Relaxed structures: MgTa2Pd9

In MgTa2Pd9, one Ta atom in 8 was replaced by Sc, Nb or Mo. All runs used one cell of 48 atoms, in which the atoms and the lattice relaxed.

Sc substituting for Ta in MgTa2Pd9 (P4/mmm), 1 in 8, relaxed in r2SCAN:
{"group": "I4mm", "cell": {"a": 7.874, "c": 23.591}, "sites": [["Mg", "2a", 0, 0, 0.5004], ["Mg", "2a", 0, 0, 0.9993], ["Mg", "4b", 0, 0.5, 0.4997], ["Pd", "8c", 0.2467, 0.2467, 0.3313], ["Pd", "8c", 0.2495, 0.2495, 0.1681], ["Pd", "8c", 0.2497, 0.2497, 0.5003], ["Pd", "8d", 0, 0.2487, 0.4139], ["Pd", "8d", 0, 0.2489, 0.2492], ["Pd", "8d", 0, 0.2498, 0.5867], ["Pd", "8d", 0, 0.2502, 0.0863], ["Pd", "8d", 0, 0.2536, 0.7488], ["Pd", "8d", 0, 0.2539, 0.9146], ["Sc", "2a", 0, 0, 0.8362], ["Ta", "2a", 0, 0, 0.163], ["Ta", "2a", 0, 0, 0.3369], ["Ta", "2a", 0, 0, 0.6643], ["Ta", "4b", 0, 0.5, 0.1637], ["Ta", "4b", 0, 0.5, 0.338]]}

Sc substituting for Ta in MgTa2Pd9 (P4/mmm), 1 in 8, relaxed in PBEsol:
{"group": "I4mm", "cell": {"a": 7.829, "c": 23.438}, "sites": [["Mg", "2a", 0, 0, 0.5003], ["Mg", "2a", 0, 0, 0.9993], ["Mg", "4b", 0, 0.5, 0.4997], ["Pd", "8c", 0.247, 0.247, 0.3315], ["Pd", "8c", 0.2495, 0.2495, 0.168], ["Pd", "8c", 0.2497, 0.2497, 0.5003], ["Pd", "8d", 0, 0.2489, 0.414], ["Pd", "8d", 0, 0.249, 0.2493], ["Pd", "8d", 0, 0.2498, 0.5865], ["Pd", "8d", 0, 0.2502, 0.0862], ["Pd", "8d", 0, 0.2533, 0.7489], ["Pd", "8d", 0, 0.2535, 0.9146], ["Sc", "2a", 0, 0, 0.8361], ["Ta", "2a", 0, 0, 0.1632], ["Ta", "2a", 0, 0, 0.3368], ["Ta", "2a", 0, 0, 0.6644], ["Ta", "4b", 0, 0.5, 0.1639], ["Ta", "4b", 0, 0.5, 0.3377]]}

Nb substituting for Ta in MgTa2Pd9 (P4/mmm), 1 in 8, relaxed in r2SCAN:
{"group": "I4mm", "cell": {"a": 7.861, "c": 23.629}, "sites": [["Mg", "2a", 0, 0, 0.5], ["Mg", "2a", 0, 0, 0.9999], ["Mg", "4b", 0, 0.5, 0], ["Nb", "2a", 0, 0, 0.8372], ["Pd", "8c", 0.2496, 0.2496, 0.3311], ["Pd", "8c", 0.2499, 0.2499, 0.1687], ["Pd", "8c", 0.2499, 0.2499, 0.5001], ["Pd", "8d", 0, 0.2498, 0.5864], ["Pd", "8d", 0, 0.2499, 0.2499], ["Pd", "8d", 0, 0.2499, 0.4137], ["Pd", "8d", 0, 0.25, 0.0864], ["Pd", "8d", 0, 0.2505, 0.9138], ["Pd", "8d", 0, 0.2506, 0.7497], ["Ta", "2a", 0, 0, 0.163], ["Ta", "2a", 0, 0, 0.3369], ["Ta", "2a", 0, 0, 0.6633], ["Ta", "4b", 0, 0.5, 0.163], ["Ta", "4b", 0, 0.5, 0.3371]]}

Nb substituting for Ta in MgTa2Pd9 (P4/mmm), 1 in 8, relaxed in PBEsol:
{"group": "I4mm", "cell": {"a": 7.816, "c": 23.478}, "sites": [["Mg", "2a", 0, 0, 0.5], ["Mg", "2a", 0, 0, 0.9999], ["Mg", "4b", 0, 0.5, 0], ["Nb", "2a", 0, 0, 0.8371], ["Pd", "8c", 0.2497, 0.2497, 0.3313], ["Pd", "8c", 0.2499, 0.2499, 0.1686], ["Pd", "8c", 0.2499, 0.2499, 0.5001], ["Pd", "8d", 0, 0.2499, 0.5863], ["Pd", "8d", 0, 0.2499, 0.2499], ["Pd", "8d", 0, 0.2499, 0.4138], ["Pd", "8d", 0, 0.25, 0.0863], ["Pd", "8d", 0, 0.2503, 0.9138], ["Pd", "8d", 0, 0.2504, 0.7498], ["Ta", "2a", 0, 0, 0.1632], ["Ta", "2a", 0, 0, 0.3367], ["Ta", "2a", 0, 0, 0.6635], ["Ta", "4b", 0, 0.5, 0.1632], ["Ta", "4b", 0, 0.5, 0.3369]]}

Mo substituting for Ta in MgTa2Pd9 (P4/mmm), 1 in 8, spin-polarized, relaxed in r2SCAN:
{"group": "I4mm", "cell": {"a": 7.865, "c": 23.6}, "sites": [["Mg", "2a", 0, 0, 0.5001], ["Mg", "2a", 0, 0, 0.9997], ["Mg", "4b", 0, 0.5, 0.4998], ["Mo", "2a", 0, 0, 0.8361], ["Pd", "8c", 0.248, 0.248, 0.3313], ["Pd", "8c", 0.2498, 0.2498, 0.0003], ["Pd", "8c", 0.2499, 0.2499, 0.1684], ["Pd", "8d", 0, 0.2496, 0.5866], ["Pd", "8d", 0, 0.2498, 0.4139], ["Pd", "8d", 0, 0.25, 0.2495], ["Pd", "8d", 0, 0.25, 0.0866], ["Pd", "8d", 0, 0.2511, 0.7493], ["Pd", "8d", 0, 0.2514, 0.9137], ["Ta", "2a", 0, 0, 0.1633], ["Ta", "2a", 0, 0, 0.3367], ["Ta", "2a", 0, 0, 0.6638], ["Ta", "4b", 0, 0.5, 0.1636], ["Ta", "4b", 0, 0.5, 0.3375]]}

Mo substituting for Ta in MgTa2Pd9 (P4/mmm), 1 in 8, spin-polarized, relaxed in PBEsol:
{"group": "I4mm", "cell": {"a": 7.816, "c": 23.453}, "sites": [["Mg", "2a", 0, 0, 0.5], ["Mg", "2a", 0, 0, 0.9998], ["Mg", "4b", 0, 0.5, 0.4998], ["Mo", "2a", 0, 0, 0.8366], ["Pd", "8c", 0.2496, 0.2496, 0.3315], ["Pd", "8c", 0.2498, 0.2498, 0.0001], ["Pd", "8c", 0.2499, 0.2499, 0.1685], ["Pd", "8d", 0, 0.2497, 0.5864], ["Pd", "8d", 0, 0.2499, 0.4139], ["Pd", "8d", 0, 0.25, 0.2498], ["Pd", "8d", 0, 0.25, 0.0864], ["Pd", "8d", 0, 0.2502, 0.7497], ["Pd", "8d", 0, 0.2503, 0.9136], ["Ta", "2a", 0, 0, 0.1634], ["Ta", "2a", 0, 0, 0.3365], ["Ta", "2a", 0, 0, 0.6637], ["Ta", "4b", 0, 0.5, 0.1636], ["Ta", "4b", 0, 0.5, 0.337]]}
